Computed properties of NaRbTeSe (P3m1)

NaRbTeSe was built from CsRbTeSe (P3m1) by replacing Cs by Na.

VASP relaxed the cell in HSE06, with PBE PAW potentials (Na_pv, Se, Rb_sv, Te_GW), a 450 eV cutoff, Gaussian smearing of 0.02 eV, 25% exact exchange screened at 0.2 1/Å, and energies, forces and stresses corrected to twice the k-points along each axis by r2SCAN's change. A copy was also relaxed with r2SCAN (VASP) and the machine-learned potential PET-OMAD-S.

Computing times, on virtual CPUs of a shared Intel Xeon server
Method | k-points | One run
HSE06 (VASP) | 5×5×4 | not given
r2SCAN (VASP) | 6×6×4 | not given
r2SCAN+D3(BJ) (GPAW) | 6×6×4 | 93 s on 2 CPUs
MGGAC (VASP) | 6×6×4 | not given
N12-SX (VASP) | 4×4×3 | not given
PET-OMAD-S | n/a | under 1 s on 1 CPU
One run is the wall time to compute the 4-atom cell from scratch, at fixed geometry with those k-points, plus any analysis of its bands, orbitals and charges, which differs between methods. Semilocal runs correct the energies, forces and stresses of HSE06 (VASP) and N12-SX (VASP) for a coarse k-mesh, and a single run's time leaves them out.

A machine-learned potential finds that this structure, once disturbed, distorts and gains at least 54 meV per atom. Spin-orbit coupling is left out of the properties listed below, though the crystal holds Te.

Property | HSE06 | r2SCAN | PET-OMAD-S
Band gap (eV) | 0.94 | 0.44 | n/a
Formation energy (eV/atom) | −0.829 | −0.878 | −0.716
Volume per atom (Å³) | 38.00 | 38.38 | 35.91
Harmonic-mean electron mass (m_e) | n/a | 0.219 | n/a
Harmonic-mean hole mass (m_e) | n/a | 1.12 | n/a
Highest TO phonon at Γ (cm⁻¹) | n/a | n/a | 131

In HSE06 the valence edge is mainly Te p and Se p; the conduction edge is mainly Te p and Se p. WC in the program Quantum ESPRESSO disagrees on the band gap, giving 0.00 eV. PBEsol in the program VASP disagrees on the band gap, giving 0.00 eV.

At 0 K, PBEsol in the program VASP finds it unstable against strain.

The crystal is trigonal (P3m1). Its primitive cell in POSCAR format:
NaRbTeSe
1.0
5.4388 0 0
-2.7194 4.7101 0
0 0 5.9333
Se Rb Te Na
1 1 1 1
Direct
0.6667 0.3333 0.2886
0.3333 0.6667 0.4495
0.6667 0.3333 0.7309
0 0 0.949